Monoclinic Ti4Al3Si4Ge from first principles

This crystal was modelled from TiSi2 (Fddd) by replacing 50% of the Si by Ge in an ordered pattern, then replacing 75% of the Ge by Al in an ordered pattern.

How was it computed?
We optimised the atoms and lattice with plane-wave r2SCAN in VASP, keeping the symmetry. For comparison we relaxed it with PBEsol (VASP), the machine-learned potential PET-OMat-S and PW91 (GPAW).

Computing times, on virtual CPUs of a shared server
Method | k-points | One run
r2SCAN (VASP) | 7×6×6 | not given
r2SCAN (GPAW) | 7×6×6 | 4.9 min on 8 CPUs
PBEsol (VASP) | 7×6×6 | not given
PW91 (GPAW) | 7×6×6 | 2.1 min on 8 CPUs
SCAN (GPAW) | 7×6×6 | 5.5 min on 8 CPUs
PET-OMat-S | n/a | under 1 s on 1 CPU
One run is the wall time to compute the 12-atom cell from scratch, at fixed geometry with those k-points, plus any analysis of its bands, orbitals and charges, which differs between methods.

The density of states is a broadened average over interpolated bands, and can be 20% or more from the value at the Fermi level itself.

Where are the atoms?
Monoclinic, C2 (No. 5), with a = 8.796 Å, b = 8.395 Å, c = 4.919 Å, β = 90.4°
Al 4c (0.247, 0.409, 0.248), 2a (0, 0.175, 0)
Si 4c (0.248, 0.076, 0.243), 2a (0, 0.850, 0), 2b (0, 0.325, 1/2)
Ge 2b (0, 0.667, 1/2)
Ti 4c (0.245, 0.749, 0.255), 2b (0, 0.000, 1/2), 2a (0, 0.514, 0)

What does the calculation predict?
Property | r2SCAN | PBEsol | PET-OMat-S | PW91
Formation energy (eV/atom) | −0.400 | −0.478 | −0.418 | −0.394
Volume per atom (Å³) | 15.13 | 14.93 | 15.23 | 15.40
Bulk modulus (GPa) | n/a | n/a | 117 | n/a
Density of states within 0.4 eV of E_F (states/eV per atom) | 0.59 | 0.65 | n/a | 0.66

It has no band gap in r2SCAN, and the states at the Fermi level are mainly Ti d.

What is known of its stability?
At 0 K, PET-OMat-S finds no imaginary vibration in a supercell of 24 atoms. Its r2SCAN energy of mixing from TiSiGe and TiAlSi in the Fdd2 structure is −13 meV/atom.